CuAuInSn2 (P3m1)

CuAuInSn2 was modelled from PdAuAgSn2 (P3m1; itself made from Pd2AuSn2 by substitution) by replacing Pd by Cu, then replacing Ag by In.

Method
We optimised the atoms and lattice with plane-wave PBEsol in GPAW, keeping the symmetry. For comparison we relaxed it with the hybrid HSE06 (our DFT code) and the machine-learned potential PET-OMat-S.

Computing times, on virtual CPUs of a shared AMD EPYC server
Method | k-points | One run
PBEsol (GPAW) | 10×10×7 | not given
TM (VASP) | 10×10×7 | not given
HSE06 (our DFT code) | 8×8×6 | 72 s on 6 CPUs
HISS (our DFT code) | 8×8×6 | 58 s on 6 CPUs
PET-OMat-S | n/a | under 1 s on 1 CPU
One run is the wall time to compute the 5-atom cell from scratch, at fixed geometry with those k-points, plus any analysis of its bands, orbitals and charges, which differs between methods.

The cell's proportions changed by 67% as it relaxed. HSE06 tends to make a metal's bands too wide and its moments too large, so a GGA is often nearer to measurement. The density of states is a broadened average over interpolated bands, and can be 20% or more from the value at the Fermi level itself.

Properties
Property | Method and value
Formation energy (eV/atom) | PBEsol gives −0.031, HSE06 gives 0.025, PET-OMat-S gives −0.023
Volume per atom (Å³) | PBEsol gives 21.95, HSE06 gives 22.81, PET-OMat-S gives 23.60
Bulk modulus (GPa) | HSE06 gives 57, PET-OMat-S gives 45
Density of states at E_F (states/eV per atom) | PBEsol gives 0.42, HSE06 gives 0.38
Highest phonon at Γ (cm⁻¹) | HSE06 gives 185, PET-OMat-S gives 173

It has no band gap in PBEsol. It has none in HSE06 or HISS either. r2SCAN in the program GPAW has no result, as it relaxes the parent to another structure. r2SCAN in our DFT code has no result, as it relaxes the parent to another structure.

Stability
At 0 K, PBEsol in our DFT code finds no imaginary vibration at the zone centre.

Structure
data_CuAuInSn2
_symmetry_space_group_name_H-M 'P3m1'
_symmetry_Int_Tables_number 156
_cell_length_a 3.955
_cell_length_b 3.955
_cell_length_c 8.103
_cell_angle_alpha 90
_cell_angle_beta 90
_cell_angle_gamma 120
loop_
_atom_site_label
_atom_site_fract_x
_atom_site_fract_y
_atom_site_fract_z
Cu1 0 0 0.4314
In1 0.3333 0.6667 0.868
Sn1 0.3333 0.6667 0.2783
Sn2 0.6667 0.3333 0.5982
Au1 0 0 0.0741